Relaxed structures: AlAs

One point defect at a time was put into AlAs: Al vacancy; As vacancy; Al interstitial. The perfect cell has 36 atoms. Its lattice was held, and the atoms relaxed.

A neutral Al vacancy in AlAs (P63mc), 36-atom cell, spin-polarized, relaxed in PBEsol (GPAW):
{"group": "R3m", "cell": {"a": 12.033, "c": 19.774}, "sites": [["Al", "3a", 0, 0, 0.4434], ["Al", "3a", 0, 0, 0.7768], ["Al", "9b", 0.1053, 0.2107, 0.9461], ["Al", "9b", 0.1108, 0.5554, 0.2775], ["Al", "9b", 0.1111, 0.5555, 0.9421], ["Al", "18c", 0.0043, 0.3366, 0.777], ["As", "3a", 0, 0, 0.0029], ["As", "3a", 0, 0, 0.3189], ["As", "3a", 0, 0, 0.6521], ["As", "9b", 0.1053, 0.2106, 0.1508], ["As", "9b", 0.1105, 0.221, 0.8201], ["As", "9b", 0.1111, 0.5555, 0.1523], ["As", "18c", 0.0008, 0.3323, 0.9851]]}

A neutral Al interstitial in AlAs (P63mc), 36-atom cell, relaxed in PBEsol (GPAW):
{"group": "R3m", "cell": {"a": 12.033, "c": 19.774}, "sites": [["Al", "3a", 0, 0, 0.2658], ["Al", "9b", 0.1039, 0.5519, 0.0015], ["Al", "9b", 0.1104, 0.2207, 0.0013], ["Al", "9b", 0.1108, 0.5554, 0.333], ["Al", "9b", 0.2137, 0.1068, 0.497], ["Al", "9b", 0.2201, 0.4402, 0.8328], ["Al", "9b", 0.2212, 0.1106, 0.8339], ["As", "9b", 0.1042, 0.5521, 0.874], ["As", "9b", 0.11, 0.555, 0.2082], ["As", "9b", 0.1104, 0.2208, 0.8765], ["As", "9b", 0.2176, 0.1088, 0.7096], ["As", "9b", 0.2218, 0.4437, 0.709], ["As", "9b", 0.222, 0.444, 0.0396]]}
